Relaxed structures: RuP2

The amount of Ge in RuP2 was varied, by putting it in place of one P atom in cells of 24, 12 and 6 atoms. In each cell the atoms and the lattice relaxed.

Ge substituting for P in RuP2 (Pnnm), 6.25% Ge, relaxed in r2SCAN (VASP):
24
Lattice="-5.1512 0.0092 -5.8003 5.1512 -0.0092 -5.8003 -5.1405 -5.9024 0" pbc="T T T"
Ru -2.534 -3.025 -10.151
Ru -5.118 -5.895 -8.705
P -4.292 -3.688 -8.702
P -0.83 -2.214 -8.705
P -6.892 -5.154 -7.274
Ru -2.571 -2.954 -7.25
P -3.421 -0.732 -7.297
P -1.741 -5.163 -7.227
P 1.731 -0.741 -7.203
Ru -10.269 -5.886 -5.796
Ru -5.211 -5.885 -5.843
P -4.32 -3.69 -5.813
P 0.859 -3.697 -5.798
P -5.981 -2.205 -5.796
P -0.844 -2.207 -5.806
P -6.872 -5.202 -4.35
P -1.626 -5.112 -4.35
Ru -2.578 -2.96 -4.35
P -3.419 -0.734 -4.35
Ge 1.759 -0.743 -4.35
Ru -5.211 -5.885 -2.858
P -4.32 -3.69 -2.887
P -0.844 -2.207 -2.894
Ru -2.571 -2.954 -1.45

Ge substituting for P in RuP2 (Pnnm), 6.25% Ge, relaxed in PBEsol (VASP):
24
Lattice="-5.144 0.0106 -5.7282 5.144 -0.0106 -5.7282 -5.1317 -5.8703 0" pbc="T T T"
Ru -2.528 -3.013 -10.024
Ru -5.111 -5.865 -8.595
P -4.286 -3.679 -8.595
P -0.829 -2.191 -8.596
P -6.881 -5.114 -7.184
Ru -2.567 -2.936 -7.16
P -3.417 -0.74 -7.202
P -1.737 -5.125 -7.137
P 1.727 -0.75 -7.119
Ru -5.2 -5.853 -5.769
Ru -10.255 -5.854 -5.725
P -4.314 -3.681 -5.74
P 0.858 -3.689 -5.726
P -5.973 -2.18 -5.725
P -0.841 -2.184 -5.732
P -6.864 -5.163 -4.296
P -1.623 -5.068 -4.296
Ru -2.575 -2.943 -4.296
P -3.416 -0.745 -4.296
Ge 1.764 -0.747 -4.296
P -4.314 -3.681 -2.852
P -0.841 -2.184 -2.86
Ru -5.2 -5.853 -2.824
Ru -2.567 -2.936 -1.433

Ge substituting for P in RuP2 (Pnnm), 12.5% Ge, relaxed in r2SCAN (VASP):
12
Lattice="0 0 5.8044 5.1979 -0.0191 2.9022 -0.0225 5.9229 0" pbc="T T T"
Ge 1.763 5.193 1.451
Ru 5.15 0 2.879
P 0.832 2.215 2.894
P 4.325 3.685 2.912
P 3.439 0.711 4.353
Ru 2.572 2.937 4.353
P 1.711 5.181 4.353
Ru 5.15 0 5.827
P 0.832 2.215 5.812
P 4.325 3.685 5.795
P 3.554 0.785 7.255
Ru 2.619 2.875 7.255

Ge substituting for P in RuP2 (Pnnm), 12.5% Ge, relaxed in PBEsol (VASP):
12
Lattice="0 0 5.7316 5.1896 -0.0228 2.8658 -0.0268 5.8941 0" pbc="T T T"
Ge 1.764 5.152 1.433
Ru 5.143 -0.005 2.847
P 0.828 2.193 2.853
P 4.317 3.675 2.879
P 3.429 0.719 4.299
Ru 2.56 2.922 4.299
P 1.697 5.141 4.299
P 0.828 2.193 5.745
P 4.317 3.675 5.719
Ru 5.143 -0.005 5.75
P 3.547 0.792 7.165
Ru 2.619 2.859 7.165

Ge substituting for P in RuP2 (Pnnm), 25% Ge, relaxed in r2SCAN (VASP):
6
Lattice="0 0 2.911 5.2624 -0.0453 0 -0.0535 5.9632 0" pbc="T T T"
Ru 5.168 -0.01 0
P 0.827 2.22 0
P 4.352 3.677 0
P 3.582 0.768 1.456
Ru 2.624 2.866 1.456
Ge 1.732 5.229 1.456

Ge substituting for P in RuP2 (Pnnm), 25% Ge, relaxed in PBEsol (VASP):
6
Lattice="0 0 2.8768 5.24 -0.0532 0 -0.0624 5.9478 0" pbc="T T T"
Ru 5.143 -0.022 0
P 0.818 2.203 0
P 4.332 3.672 0
P 3.563 0.783 1.438
Ru 2.61 2.857 1.438
Ge 1.719 5.19 1.438
